Relaxed structures: Mg6GeO8

Biaxial strain was applied to Mg6GeO8 in the (001) plane. Positive strain is tensile. Indices refer to the conventional cell of the ordered crystal (Fm-3m). The atoms and the rest of the lattice relaxed, so that the only stress is the imposed one.

Mg6GeO8 (Fm-3m), -1.5% biaxial strain in the (001) plane, relaxed in r2SCAN (VASP):
{"group": "I4/mmm", "cell": {"a": 5.83, "c": 8.456}, "sites": [["Ge", "2a", 0, 0, 0], ["Mg", "4c", 0, 0.5, 0], ["Mg", "8f", 0.25, 0.25, 0.25], ["O", "4d", 0, 0.5, 0.25], ["O", "4e", 0, 0, 0.2265], ["O", "8h", 0.2302, 0.2302, 0]]}

Mg6GeO8 (Fm-3m), -1.5% biaxial strain in the (001) plane, relaxed in PBEsol (VASP):
{"group": "I4/mmm", "cell": {"a": 5.851, "c": 8.487}, "sites": [["Ge", "2a", 0, 0, 0], ["Mg", "4c", 0, 0.5, 0], ["Mg", "8f", 0.25, 0.25, 0.25], ["O", "4d", 0, 0.5, 0.25], ["O", "4e", 0, 0, 0.2266], ["O", "8h", 0.2304, 0.2304, 0]]}

Mg6GeO8 (Fm-3m), -3% biaxial strain in the (001) plane, relaxed in r2SCAN (VASP):
{"group": "I4/mmm", "cell": {"a": 5.742, "c": 8.548}, "sites": [["Ge", "2a", 0, 0, 0], ["Mg", "4c", 0, 0.5, 0], ["Mg", "8f", 0.25, 0.25, 0.25], ["O", "4d", 0, 0.5, 0.25], ["O", "4e", 0, 0, 0.2247], ["O", "8h", 0.2324, 0.2324, 0]]}

Mg6GeO8 (Fm-3m), -3% biaxial strain in the (001) plane, relaxed in PBEsol (VASP):
{"group": "I4/mmm", "cell": {"a": 5.762, "c": 8.582}, "sites": [["Ge", "2a", 0, 0, 0], ["Mg", "4c", 0, 0.5, 0], ["Mg", "8f", 0.25, 0.25, 0.25], ["O", "4d", 0, 0.5, 0.25], ["O", "4e", 0, 0, 0.2249], ["O", "8h", 0.2326, 0.2326, 0]]}

Mg6GeO8 (Fm-3m), -4.5% biaxial strain in the (001) plane, relaxed in r2SCAN (VASP):
{"group": "I4/mmm", "cell": {"a": 5.653, "c": 8.649}, "sites": [["Ge", "2a", 0, 0, 0], ["Mg", "4c", 0, 0.5, 0], ["Mg", "8f", 0.25, 0.25, 0.25], ["O", "4d", 0, 0.5, 0.25], ["O", "4e", 0, 0, 0.2227], ["O", "8h", 0.2347, 0.2347, 0]]}

Mg6GeO8 (Fm-3m), -4.5% biaxial strain in the (001) plane, relaxed in PBEsol (VASP):
{"group": "I4/mmm", "cell": {"a": 5.672, "c": 8.683}, "sites": [["Ge", "2a", 0, 0, 0], ["Mg", "4c", 0, 0.5, 0], ["Mg", "8f", 0.25, 0.25, 0.25], ["O", "4d", 0, 0.5, 0.25], ["O", "4e", 0, 0, 0.2229], ["O", "8h", 0.2349, 0.2349, 0]]}

Mg6GeO8 (Fm-3m), -4.5% biaxial strain in the (001) plane, other dimensions held, relaxed in r2SCAN (VASP):
{"group": "I4/mmm", "cell": {"a": 5.653, "c": 8.371}, "sites": [["Ge", "2a", 0, 0, 0], ["Mg", "4c", 0, 0.5, 0], ["Mg", "8f", 0.25, 0.25, 0.25], ["O", "4d", 0, 0.5, 0.25], ["O", "4e", 0, 0, 0.2272], ["O", "8h", 0.2347, 0.2347, 0]]}

Mg6GeO8 (Fm-3m), -4.5% biaxial strain in the (001) plane, other dimensions held, relaxed in PBEsol (VASP):
{"group": "I4/mmm", "cell": {"a": 5.672, "c": 8.4}, "sites": [["Ge", "2a", 0, 0, 0], ["Mg", "4c", 0, 0.5, 0], ["Mg", "8f", 0.25, 0.25, 0.25], ["O", "4d", 0, 0.5, 0.25], ["O", "4e", 0, 0, 0.2274], ["O", "8h", 0.2349, 0.2349, 0]]}
